Relaxed structures: MnNiZn6

One point defect at a time was put into MnNiZn6: Mn vacancy; Zn vacancy (site 1 of 2); Zn vacancy (site 2 of 2). The perfect cell has 32 atoms. Its lattice was held, and the atoms relaxed.

MnNiZn6 (P4/mmm), spin-polarized, relaxed in r2SCAN+rVV10:
{"group": "P4/mmm", "cell": {"a": 5.303, "c": 3.699}, "sites": [["Mn", "1a", 0, 0, 0], ["Ni", "1c", 0.5, 0.5, 0], ["Zn", "2f", 0, 0.5, 0], ["Zn", "4k", 0.2562, 0.2562, 0.5]]}

A neutral Mn vacancy in MnNiZn6 (P4/mmm), 32-atom cell, spin-polarized, relaxed in r2SCAN:
{"group": "I4/mmm", "cell": {"a": 10.661, "c": 7.428}, "sites": [["Mn", "2b", 0, 0, 0.5], ["Mn", "4c", 0, 0.5, 0], ["Ni", "8h", 0.2414, 0.2414, 0], ["Zn", "8i", 0, 0.2395, 0], ["Zn", "8j", 0, 0.2513, 0.5], ["Zn", "16k", 0.1294, 0.3706, 0.25], ["Zn", "16m", 0.1265, 0.1265, 0.2558]]}

A neutral Mn vacancy in MnNiZn6 (P4/mmm), 32-atom cell, spin-polarized, relaxed in PBEsol:
{"group": "I4/mmm", "cell": {"a": 10.502, "c": 7.416}, "sites": [["Mn", "2b", 0, 0, 0.5], ["Mn", "4c", 0, 0.5, 0], ["Ni", "8h", 0.2425, 0.2425, 0], ["Zn", "8i", 0, 0.2433, 0], ["Zn", "8j", 0, 0.2512, 0.5], ["Zn", "16k", 0.1274, 0.3726, 0.25], ["Zn", "16m", 0.1255, 0.1255, 0.2545]]}

A neutral Mn vacancy in MnNiZn6 (P4/mmm), 32-atom cell, spin-polarized, relaxed in r2SCAN+rVV10:
{"group": "I4/mmm", "cell": {"a": 10.607, "c": 7.398}, "sites": [["Mn", "2b", 0, 0, 0.5], ["Mn", "4c", 0, 0.5, 0], ["Ni", "8h", 0.2421, 0.2421, 0], ["Zn", "8i", 0, 0.2397, 0], ["Zn", "8j", 0, 0.2512, 0.5], ["Zn", "16k", 0.1293, 0.3707, 0.25], ["Zn", "16m", 0.1262, 0.1262, 0.255]]}

A neutral Zn vacancy (site 1 of 2) in MnNiZn6 (P4/mmm), 32-atom cell, spin-polarized, relaxed in r2SCAN:
{"group": "Immm", "cell": {"a": 7.428, "b": 10.661, "c": 10.661}, "sites": [["Mn", "4g", 0, 0.2531, 0], ["Mn", "4h", 0, 0.2492, 0.5], ["Ni", "4i", 0, 0, 0.2505], ["Ni", "4j", 0, 0.5, 0.2573], ["Zn", "2a", 0, 0, 0], ["Zn", "2b", 0, 0.5, 0.5], ["Zn", "2c", 0, 0, 0.5], ["Zn", "8l", 0, 0.2516, 0.2503], ["Zn", "16o", 0.244, 0.3814, 0.1266], ["Zn", "16o", 0.2482, 0.1223, 0.1285]]}

A neutral Zn vacancy (site 1 of 2) in MnNiZn6 (P4/mmm), 32-atom cell, spin-polarized, relaxed in PBEsol:
{"group": "Immm", "cell": {"a": 7.416, "b": 10.502, "c": 10.502}, "sites": [["Mn", "4g", 0, 0.2494, 0], ["Mn", "4h", 0, 0.2486, 0.5], ["Ni", "4i", 0, 0, 0.2517], ["Ni", "4j", 0, 0.5, 0.256], ["Zn", "2a", 0, 0, 0], ["Zn", "2b", 0, 0.5, 0.5], ["Zn", "2c", 0, 0, 0.5], ["Zn", "8l", 0, 0.2499, 0.2508], ["Zn", "16o", 0.2411, 0.3799, 0.1245], ["Zn", "16o", 0.2492, 0.1238, 0.1272]]}

A neutral Zn vacancy (site 1 of 2) in MnNiZn6 (P4/mmm), 32-atom cell, spin-polarized, relaxed in r2SCAN+rVV10:
{"group": "Immm", "cell": {"a": 7.398, "b": 10.607, "c": 10.607}, "sites": [["Mn", "4g", 0, 0.2535, 0], ["Mn", "4h", 0, 0.2492, 0.5], ["Ni", "4i", 0, 0, 0.2504], ["Ni", "4j", 0, 0.5, 0.2567], ["Zn", "2a", 0, 0, 0], ["Zn", "2b", 0, 0.5, 0.5], ["Zn", "2c", 0, 0, 0.5], ["Zn", "8l", 0, 0.2514, 0.2504], ["Zn", "16o", 0.2439, 0.3813, 0.1265], ["Zn", "16o", 0.2482, 0.1225, 0.1284]]}

A neutral Zn vacancy (site 2 of 2) in MnNiZn6 (P4/mmm), 32-atom cell, spin-polarized, relaxed in r2SCAN:
{"group": "Fmm2", "cell": {"a": 7.428, "b": 15.077, "c": 15.077}, "sites": [["Mn", "8b", 0.25, 0.25, 0.4995], ["Mn", "8d", 0.2494, 0, 0.2503], ["Ni", "8b", 0.25, 0.25, 0.2492], ["Ni", "8d", 0.2373, 0, 0.5044], ["Zn", "4a", 0, 0, 0.1203], ["Zn", "4a", 0, 0, 0.3788], ["Zn", "4a", 0, 0, 0.6258], ["Zn", "8c", 0, 0.1117, 0.993], ["Zn", "8c", 0, 0.1231, 0.5005], ["Zn", "8c", 0, 0.1269, 0.752], ["Zn", "8c", 0, 0.1291, 0.2506], ["Zn", "8c", 0, 0.2484, 0.8716], ["Zn", "8c", 0, 0.25, 0.1281], ["Zn", "16e", 0.2472, 0.1215, 0.8752], ["Zn", "16e", 0.2477, 0.1252, 0.1247]]}

A neutral Zn vacancy (site 2 of 2) in MnNiZn6 (P4/mmm), 32-atom cell, spin-polarized, relaxed in PBEsol:
{"group": "Fmm2", "cell": {"a": 7.416, "b": 14.851, "c": 14.851}, "sites": [["Mn", "8b", 0.25, 0.25, 0.4991], ["Mn", "8d", 0.2478, 0, 0.2489], ["Ni", "8b", 0.25, 0.25, 0.25], ["Ni", "8d", 0.2381, 0, 0.5041], ["Zn", "4a", 0, 0, 0.1215], ["Zn", "4a", 0, 0, 0.3769], ["Zn", "4a", 0, 0, 0.6267], ["Zn", "8c", 0, 0.1145, 0.9942], ["Zn", "8c", 0, 0.1234, 0.7531], ["Zn", "8c", 0, 0.1245, 0.5001], ["Zn", "8c", 0, 0.1276, 0.2504], ["Zn", "8c", 0, 0.2487, 0.873], ["Zn", "8c", 0, 0.2498, 0.1264], ["Zn", "16e", 0.2462, 0.1207, 0.8752], ["Zn", "16e", 0.2487, 0.1257, 0.1247]]}

A neutral Zn vacancy (site 2 of 2) in MnNiZn6 (P4/mmm), 32-atom cell, spin-polarized, relaxed in r2SCAN+rVV10:
{"group": "Fmm2", "cell": {"a": 7.398, "b": 15.0, "c": 15.0}, "sites": [["Mn", "8b", 0.25, 0.25, 0.4995], ["Mn", "8d", 0.2498, 0, 0.7504], ["Ni", "8b", 0.25, 0.25, 0.2494], ["Ni", "8d", 0.2379, 0, 0.5041], ["Zn", "4a", 0, 0, 0.1207], ["Zn", "4a", 0, 0, 0.3786], ["Zn", "4a", 0, 0, 0.6257], ["Zn", "8c", 0, 0.1119, 0.9931], ["Zn", "8c", 0, 0.1232, 0.5005], ["Zn", "8c", 0, 0.1268, 0.752], ["Zn", "8c", 0, 0.1289, 0.2506], ["Zn", "8c", 0, 0.2486, 0.8718], ["Zn", "8c", 0, 0.2499, 0.1279], ["Zn", "16e", 0.247, 0.1215, 0.8753], ["Zn", "16e", 0.2477, 0.1252, 0.1247]]}
